Computed properties of Ir4InAlB4 (C2/m)

Ir4InAlB4 was built from Ir4ZnAlB4 (C2/m; itself made from Ir2ZnB2 by substitution) by replacing Zn by In.

The DFT code relaxed the cell in PBEsol, with the DFT code's soft PAW datasets, plane waves to 420 eV, Gaussian smearing of 0.1 eV. A copy was also relaxed with the machine-learned potential PET-MAD-S 1.6.

Computing times, on virtual CPUs of a shared Intel Xeon (Granite Rapids) server
Method | k-points | One run
PBEsol | 10×5×10 | 1.8 min on 1 CPU
r2SCAN | 10×5×10 | 3.8 min on 1 CPU
PET-MAD-S 1.6 | n/a | under 1 s on 1 CPU
One run is the wall time to compute the 10-atom cell from scratch, at fixed geometry with those k-points, plus any analysis of its bands, orbitals and charges, which differs between methods.

The density of states is a broadened average over interpolated bands, and can be 20% or more from the value at the Fermi level itself.

Monoclinic, C2/m (No. 12), with a = 12.722 Å, b = 2.923 Å, c = 6.553 Å, β = 105.1°
B 4i (0.7511, 0, 0.119), 4i (0.2622, 0, 0.377)
Al 2a (0, 0, 0)
In 2c (0, 0, 1/2)
Ir 4i (0.3777, 0, 0.169), 4i (0.6332, 0, 0.297)

At 0 K, PET-MAD-S 1.6 finds no imaginary vibration in a supercell of 20 atoms.

Property | PBEsol | PET-MAD-S 1.6
Formation energy (eV/atom) | −0.305 | −0.356
Volume per atom (Å³) | 11.77 | 12.04
Bulk modulus (GPa) | n/a | 187
Density of states at E_F (states/eV per atom) | 0.16 | n/a

It has no band gap in PBEsol.